Hexagonal Sc3Rh2PdGa3 from first principles

The starting structure is a calculated one from the Open Quantum Materials Database.

Our DFT code relaxed the cell in r2SCAN, with our DFT code's soft PAW datasets, plane waves to 500 eV, Gaussian smearing of 0.1 eV. That geometry also served for the hybrid HSE06 (our DFT code). A copy was also relaxed with PBEsol (our DFT code) and the machine-learned potential PET-OMat-S.

Computing times, on virtual CPUs of a shared AMD EPYC server
Method | k-points | One run
r2SCAN (our DFT code) | 5×5×9 | 49 s on 1 CPU
r2SCAN (VASP) | 5×5×9 | not given
PBEsol (our DFT code) | 5×5×9 | 28 s on 1 CPU
r2SCAN+SOC (our DFT code) | 5×5×9 | 95 s on 1 CPU
HSE06 (our DFT code) | 5×5×9 | 2 min on 6 CPUs
PET-OMat-S | n/a | under 1 s on 1 CPU
One run is the wall time to compute the 9-atom cell from scratch, at fixed geometry with those k-points, plus any analysis of its bands, orbitals and charges, which differs between methods.

HSE06 tends to make a metal's bands too wide and its moments too large, so a GGA is often nearer to measurement. The density of states is a broadened average over interpolated bands, and can be 20% or more from the value at the Fermi level itself.

The crystal is hexagonal (P-62m). Its primitive cell in fractional coordinates:
a, b, c = 7.19, 7.19, 3.382 Å; α, β, γ = 90°, 90°, 120°
Sc 0.4007 0 0
Sc 0.5993 0.5993 0
Sc 0 0.4007 0
Ga 0.7267 0 0.5
Ga 0.2733 0.2733 0.5
Ga 0 0.7267 0.5
Rh 0.3333 0.6667 0.5
Rh 0.6667 0.3333 0.5
Pd 0 0 0

At 0 K, PBEsol finds almost no stiffness against one strain.

Property | Method and value
Formation energy (eV/atom) | r2SCAN gives −0.917, PBEsol gives −0.879, PET-OMat-S gives −0.849
Volume per atom (Å³) | r2SCAN gives 16.82, PBEsol gives 16.47, PET-OMat-S gives 17.17
Bulk modulus (GPa) | PET-OMat-S gives 110
Density of states at E_F (states/eV per atom) | r2SCAN gives 0.60, HSE06 gives 0.48, PBEsol gives 0.63
Highest phonon at Γ (cm⁻¹) | PBEsol gives 242, PET-OMat-S gives 231

It has no band gap in r2SCAN. It has none in HSE06 either. With 6×6×12 k-points in place of 5×5×9, r2SCAN gives a density of states at E_F of 0.72 states/eV per atom.